Relaxed structures: Y2NiN2

In Y2NiN2, one Ni atom in 5 was replaced by Mn or Co. All runs used one cell of 25 atoms, in which the atoms and the lattice relaxed.

Mn substituting for Ni in Y2NiN2 (I4/mmm), 1 in 5, spin-polarized, relaxed in r2SCAN:
{"group": "I4/m", "cell": {"a": 7.716, "c": 12.146}, "sites": [["Mn", "2a", 0, 0, 0], ["N", "4e", 0, 0, 0.1576], ["N", "16i", 0.1011, 0.2999, 0.3431], ["Ni", "8h", 0.1073, 0.3038, 0.5], ["Y", "4e", 0, 0, 0.3515], ["Y", "16i", 0.1022, 0.3034, 0.1526]]}

Mn substituting for Ni in Y2NiN2 (I4/mmm), 1 in 5, spin-polarized, relaxed in PBEsol:
{"group": "I4/m", "cell": {"a": 7.663, "c": 11.98}, "sites": [["Mn", "2a", 0, 0, 0], ["N", "4e", 0, 0, 0.1571], ["N", "16i", 0.101, 0.2998, 0.3434], ["Ni", "8h", 0.1065, 0.3034, 0.5], ["Y", "4e", 0, 0, 0.3515], ["Y", "16i", 0.1019, 0.3029, 0.1524]]}

Co substituting for Ni in Y2NiN2 (I4/mmm), 1 in 5, spin-polarized, relaxed in r2SCAN:
{"group": "I4/m", "cell": {"a": 7.722, "c": 12.0}, "sites": [["Co", "2a", 0, 0, 0], ["N", "4e", 0, 0, 0.1513], ["N", "16i", 0.1002, 0.2991, 0.3422], ["Ni", "8h", 0.0996, 0.2987, 0.5], ["Y", "4e", 0, 0, 0.3512], ["Y", "16i", 0.1021, 0.3034, 0.1505]]}

Co substituting for Ni in Y2NiN2 (I4/mmm), 1 in 5, spin-polarized, relaxed in PBEsol:
{"group": "I4/m", "cell": {"a": 7.664, "c": 11.86}, "sites": [["Co", "2a", 0, 0, 0], ["N", "4e", 0, 0, 0.1532], ["N", "16i", 0.0998, 0.2994, 0.3428], ["Ni", "8h", 0.1007, 0.2991, 0.5], ["Y", "4e", 0, 0, 0.3504], ["Y", "16i", 0.1012, 0.3019, 0.1506]]}
